Computed properties of TaTiVSnS8 (P2/m)

TaTiVSnS8 was derived from TaV2SnS8 (P2/m; itself made from SnS2 by substitution) by replacing 50% of the V by Ti in an ordered pattern.

The geometry is from r2SCAN+D3(BJ) (VASP, 500 eV cutoff) under symmetry constraints. Values from rev-vdW-DF2 (VASP) and BEEF-vdW (VASP) follow a separate relaxation.

Computing times, on virtual CPUs of a shared Intel Xeon server
Method | k-points | One run
r2SCAN+D3(BJ) (VASP) | 5×9×3 | not given
rev-vdW-DF2 (VASP) | 5×9×3 | not given
BEEF-vdW (VASP) | 5×9×3 | not given
r2SCAN (VASP) | 5×9×3 | not given
HSE06+D3(BJ) (VASP) | 3×5×2 | not given
PBEsol+DMFT (w2dynamics) | 10×6×4 | 19 min on 8 CPUs
One run is the wall time to compute the 12-atom cell from scratch, at fixed geometry with those k-points, plus any analysis of its bands, orbitals and charges, which differs between methods. DMFT's k-points and times are for primitive cells, which can have fewer atoms, and one run covers its bands and all the iterations of its loop.

r2SCAN+D3(BJ) tends to overstate a metal's moments. The formation energy's elemental references include the S8 molecule. Optical values are for the mean permittivity over polarisations, from direct transitions, broadened by 0.1 eV or more, and lack excitons, local fields and phonons. They have a k-mesh of their own (8×12×4), which can leave them a few per cent off. Free electrons have Gaussian fillings of 0.2 eV here, and an assumed damping of 0.1 eV. In tests on known metals, the reflectance of orange or red light was typically 5 points off, but up to 30 in coloured ones such as copper and gold. Where d or f shells are partly filled, semilocal DFT can put their empty levels several eV too low, or make an insulator a metal, and the spectrum is then far off. BEEF-vdW is a GGA with nonlocal correlation for dispersion forces, fitted with surface chemistry in mind. The spins were started parallel, and another order may lie lower.

Formation energy (eV/atom): r2SCAN+D3(BJ) gives −1.089, rev-vdW-DF2 gives −0.985, BEEF-vdW gives −0.891
Spin moment per atom (μB): r2SCAN+D3(BJ) gives 0.16, rev-vdW-DF2 gives 0.13, BEEF-vdW gives 0.15
Volume per atom (Å³): r2SCAN+D3(BJ) gives 20.23, rev-vdW-DF2 gives 19.86, BEEF-vdW gives 22.21
Reflectance at 589 nm (%): r2SCAN+D3(BJ) gives 35.4, rev-vdW-DF2 gives 37.6

It has no band gap in r2SCAN+D3(BJ), and the states at the Fermi level are mainly V d and S p. Dynamical mean-field theory (PBEsol+DMFT in w2dynamics; U = 3.7 eV and J = 0.57 eV on Ti d; U = 4.9 eV and J = 0.64 eV on V d; a static U of 3 eV on S p) describes the paramagnet at 600 K. Such results depend on U and J, and some true Mott insulators stay metals. The paramagnet is a metal whose quasiparticles are damped, so its mass enhancement is rough. It has a mass enhancement of 3.1 and unscreened d moments of up to 1.7 μB.

Its r2SCAN+D3(BJ) energy of mixing from TaV2SnS8 and TaTi2SnS8 in the P2/m structure is −7 meV/atom.

The crystal is monoclinic (P2/m). Its primitive cell in extended XYZ format, in Å:
12
Lattice="6.0609 0 -0.0205 0 3.4599 0 -0.0373 0 11.5752" pbc="T T T"
S 0.925 1.73 1.434
S 5.028 1.73 4.344
S 0.995 1.73 7.21
S 5.099 1.73 10.121
S 4.107 0 1.457
S 2.006 0 4.406
S 4.017 0 7.148
S 1.917 0 10.098
Ti 0 0 0
V 3.012 1.73 5.777
Sn 3.03 1.73 -0.01
Ta -0.019 0 5.788